Crystal record: Ni4Au2Ge7 (C2/m)

The starting structure is that of Ni4Au2Si7 (C2/m), with Si replaced by Ge.

Method
VASP relaxed the atoms and the lattice in PBE, with PBE PAW potentials (Ni_pv, Ge_d, Au), a 520 eV cutoff, Gaussian smearing of 0.1 eV and 7×7×4 k-points along the computed cell's own vectors. The spins are collinear and spin–orbit coupling is left out, so no moment has an orbital part. An atom's moment is the part within a sphere round it, so the atoms' moments needn't add up to the cell's.

Computing times, on virtual CPUs of a shared Intel Xeon server
Method | k-points | Work | Runs | Total CPU time
PBE (VASP) | 7×7×4 | 1 cell of 13 atoms, relaxed | 7 | 13 h
A total includes any relaxation, mostly from another method's geometry, and further runs for band edges, spin states, other properties or references, whose cells and meshes can differ.

The PBE formation energy is against the pure elements, each relaxed by the same method, and has no fitted corrections. In a test on known compounds, such values lay typically 0.05 eV per atom from measured enthalpies, and over 0.18 in one case of ten. It doesn't show whether the crystal is stable against other compounds.

Results
Net spin moment of the 13-atom cell: PBE gives 0.00 μB
Formation energy: PBE gives −0.177 eV/atom
Volume: PBE gives 16.15 Å³ per atom

In PBE the state given has no atom with a moment of 0.1 μB or more, and no gap or one of under 0.1 eV. Its spins started with sizes of 1.5 μB on Ni. The crystal was first relaxed from a start with parallel spins, and two other patterns of signs were then tried at that geometry. Both ended with much the same moments as the first. An order that wasn't tried may lie lower. The relaxation kept the symmetry of the atoms and their starting spins. Any distortions of under 0.02 Å were then averaged out.

Structure
The crystal is monoclinic (C2/m). Its 13-atom cell in JSON:
{"lattice_angstrom": [[6.7969, -1.9648, -0.0629], [6.7969, 1.9648, -0.0629], [-2.9686, 0.0, 7.8874]], "species": ["Ni", "Ni", "Ni", "Ni", "Ge", "Ge", "Ge", "Ge", "Ge", "Ge", "Ge", "Au", "Au"], "fractional": [[0.3411, 0.3411, 0.406], [0.6589, 0.6589, 0.594], [0.9992, 0.9992, 0.1631], [0.0008, 0.0008, 0.8369], [0.1633, 0.1633, 0.42], [0.8367, 0.8367, 0.58], [0.4973, 0.4973, 0.662], [0.5027, 0.5027, 0.338], [0.1667, 0.1667, 0.7783], [0.8333, 0.8333, 0.2217], [0.5, 0.5, 0.0], [0.1848, 0.1848, 0.1033], [0.8152, 0.8152, 0.8967]]}

Spin moments in μB, in the same order of atoms:
PBE: 0.00 0.00 0.00 0.00 0.00 0.00 0.00 0.00 0.00 0.00 0.00 0.00 0.00